Relaxed structures: KSrNbPO6

In KSrNbPO6, one Nb atom in 4 was replaced by Sc or Ta. All runs used one cell of 40 atoms, in which the atoms and the lattice relaxed.

Sc substituting for Nb in KSrNbPO6 (F-43m), 1 in 4, relaxed in r2SCAN (VASP):
{"group": "P-43m", "cell": {"a": 7.583}, "sites": [["K", "4e", 0.2508, 0.2508, 0.7492], ["Nb", "3d", 0, 0, 0.5], ["O", "6f", 0, 0, 0.2279], ["O", "6g", 0.2207, 0.5, 0.5], ["O", "12h", 0, 0.2673, 0.5], ["P", "1a", 0, 0, 0], ["P", "3c", 0, 0.5, 0.5], ["Sc", "1b", 0.5, 0.5, 0.5], ["Sr", "4e", 0.2513, 0.2513, 0.2513]]}

Sc substituting for Nb in KSrNbPO6 (F-43m), 1 in 4, relaxed in PBEsol (VASP):
{"group": "P-43m", "cell": {"a": 7.561}, "sites": [["K", "4e", 0.2509, 0.2509, 0.7491], ["Nb", "3d", 0, 0, 0.5], ["O", "6f", 0, 0, 0.2288], ["O", "6g", 0.2221, 0.5, 0.5], ["O", "12h", 0, 0.2668, 0.5], ["P", "1a", 0, 0, 0], ["P", "3c", 0, 0.5, 0.5], ["Sc", "1b", 0.5, 0.5, 0.5], ["Sr", "4e", 0.2514, 0.2514, 0.2514]]}

Ta substituting for Nb in KSrNbPO6 (F-43m), 1 in 4, relaxed in r2SCAN (VASP):
{"group": "P-43m", "cell": {"a": 7.582}, "sites": [["K", "4e", 0.249, 0.249, 0.751], ["Nb", "3d", 0, 0, 0.5], ["O", "6f", 0, 0, 0.2273], ["O", "6g", 0.2338, 0.5, 0.5], ["O", "12h", 0, 0.2746, 0.5], ["P", "1a", 0, 0, 0], ["P", "3c", 0, 0.5, 0.5], ["Sr", "4e", 0.2476, 0.2476, 0.2476], ["Ta", "1b", 0.5, 0.5, 0.5]]}

Ta substituting for Nb in KSrNbPO6 (F-43m), 1 in 4, relaxed in PBEsol (VASP):
{"group": "P-43m", "cell": {"a": 7.558}, "sites": [["K", "4e", 0.249, 0.249, 0.751], ["Nb", "3d", 0, 0, 0.5], ["O", "6f", 0, 0, 0.2282], ["O", "6g", 0.233, 0.5, 0.5], ["O", "12h", 0, 0.2731, 0.5], ["P", "1a", 0, 0, 0], ["P", "3c", 0, 0.5, 0.5], ["Sr", "4e", 0.2477, 0.2477, 0.2477], ["Ta", "1b", 0.5, 0.5, 0.5]]}
